Relaxed structures: SrCd2P2

The outermost plane of Cd on both faces of a (0001) film of SrCd2P2 was replaced by Mg, Zn or Pb. The film has 10 atoms in its cell. They relaxed, at the in-plane lattice that an earlier step gave it.

A (0001) film of SrCd2P2, about 15 Å thick (on the ordered crystal's own axes), relaxed in PBE (VASP):
10
Lattice="4.3837 0 0 -2.1919 3.7964 0 0 0 25.6616" pbc="T T F"
Cd 0 2.531 6.663
P 2.192 1.265 7.216
Sr 0 0 9.168
P 0 2.531 11.02
Cd 2.192 1.265 11.838
Cd 0 2.531 13.823
P 2.192 1.265 14.642
Sr 0 0 16.494
P 0 2.531 18.445
Cd 2.192 1.265 18.998

A (0001) film of SrCd2P2, about 15 Å thick (on the ordered crystal's own axes), with Mg for the outermost Cd, relaxed in PBE (VASP):
10
Lattice="4.3837 0 0 -2.1919 3.7964 0 0 0 25.3345" pbc="T T F"
Mg 0 2.531 6.486
P 2.192 1.265 7.027
Sr 0 0 9.009
P 0 2.531 10.856
Cd 2.192 1.265 11.674
Cd 0 2.531 13.661
P 2.192 1.265 14.479
Sr 0 0 16.325
P 0 2.531 18.307
Mg 2.192 1.265 18.848

A (0001) film of SrCd2P2, about 15 Å thick (on the ordered crystal's own axes), with Zn for the outermost Cd, relaxed in PBE (VASP):
10
Lattice="4.3837 0 0 -2.1919 3.7964 0 0 0 25.3345" pbc="T T F"
Zn 0 2.531 6.694
P 2.192 1.265 7.016
Sr 0 0 9.006
P 0 2.531 10.857
Cd 2.192 1.265 11.674
Cd 0 2.531 13.661
P 2.192 1.265 14.477
Sr 0 0 16.328
P 0 2.531 18.319
Zn 2.192 1.265 18.641

A (0001) film of SrCd2P2, about 15 Å thick (on the ordered crystal's own axes), with Pb for the outermost Cd, relaxed in PBE (VASP):
10
Lattice="4.3837 0 0 -2.1919 3.7964 0 0 0 25.3345" pbc="T T F"
Pb 0 2.531 5.787
P 2.192 1.265 7.148
Sr 0 0 8.999
P 0 2.531 10.854
Cd 2.192 1.265 11.676
Cd 0 2.531 13.659
P 2.192 1.265 14.481
Sr 0 0 16.336
P 0 2.531 18.187
Pb 2.192 1.265 19.547
